Crystal record: Hf2CrIn (P4/mmm)

The starting structure is a calculated one from the Alexandria database (agm001154053).

r2SCAN: meta-GGA DFT (our DFT code), gave the structure
HSE06: hybrid DFT (our DFT code), relaxed for itself
PBEsol: plane-wave DFT (our DFT code), relaxed for itself
HSE03+SOC: hybrid DFT (our DFT code), relaxed for itself

Computing times, on virtual CPUs of a shared AMD EPYC server
Method | k-points | One run
r2SCAN (our DFT code) | 11×11×5 | 39 s on 1 CPU
r2SCAN (VASP) | 11×11×5 | not given
PBEsol (our DFT code) | 11×11×5 | 25 s on 1 CPU
OFR2 (VASP) | 11×11×5 | not given
r2SCAN+rVV10 (VASP) | 11×11×5 | not given
HSE06 (our DFT code) | 9×9×4 | 66 s on 2 CPUs
HSE03+SOC (our DFT code) | 9×9×4 | 89 s on 12 CPUs
PBEsol+DMFT (w2dynamics) | 12×12×6 | not given
One run is the wall time to compute the 4-atom cell from scratch, at fixed geometry with those k-points, plus any analysis of its bands, orbitals and charges, which differs between methods. DMFT's k-points and times are for primitive cells, which can have fewer atoms, and one run covers its bands and all the iterations of its loop.

The properties listed below are for a state with no moment on Cr. The Fermi velocity is from interpolated bands, which at times puts it 10 to 20% too low. HSE06 tends to make a metal's bands too wide and its moments too large, so a GGA is often nearer to measurement. HSE03+SOC tends to make a metal's bands too wide and its moments too large, so a GGA is often nearer to measurement. HSE03 is the screened hybrid HSE with about the range that was first printed for it, which is shorter than HSE06's. The density of states is a broadened average over interpolated bands, and can be 20% or more from the value at the Fermi level itself.

Property | r2SCAN | HSE06 | PBEsol | HSE03+SOC
Formation energy (eV/atom) | −0.055 | 0.092 | −0.085 | n/a
Volume per atom (Å³) | 18.96 | 19.11 | 18.53 | 19.10
Bulk modulus (GPa) | n/a | 126 | 129 | n/a
Density of states at E_F (states/eV per atom) | 0.62 | 0.37 | 0.72 | 0.41
Shear modulus (GPa) | n/a | 44 | 53 | n/a
Debye temperature from elasticity (K) | n/a | 246 | 268 | n/a
Highest phonon at Γ (cm⁻¹) | 217 | 239 | 206 | 232
Mean Fermi velocity (10⁵ m/s) | 3.4 | 4.6 | 3.3 | 4.0

It has no band gap in r2SCAN, and the states at the Fermi level are mainly Cr d and Hf d. It has none in HSE06 or HSE03+SOC either. Dynamical mean-field theory (PBEsol+DMFT in w2dynamics; U = 4.5 eV and J = 0.7 eV on Cr d) describes the paramagnet at 600 K. Such results depend on U and J. The paramagnet is a Fermi liquid. It has a mass enhancement of 1.2 and no large unscreened d moment.

At 0 K, r2SCAN finds no imaginary vibration at the zone centre.

The crystal is tetragonal (P4/mmm). Its primitive cell in POSCAR format:
Hf2CrIn
1.0
3.3225 0 0
0 0 -3.3225
0 6.8708 0
Cr In Hf
1 1 2
Direct
0.5 0.5 0
0.5 0.5 0.5
0 0 0.2151
0 0 0.7849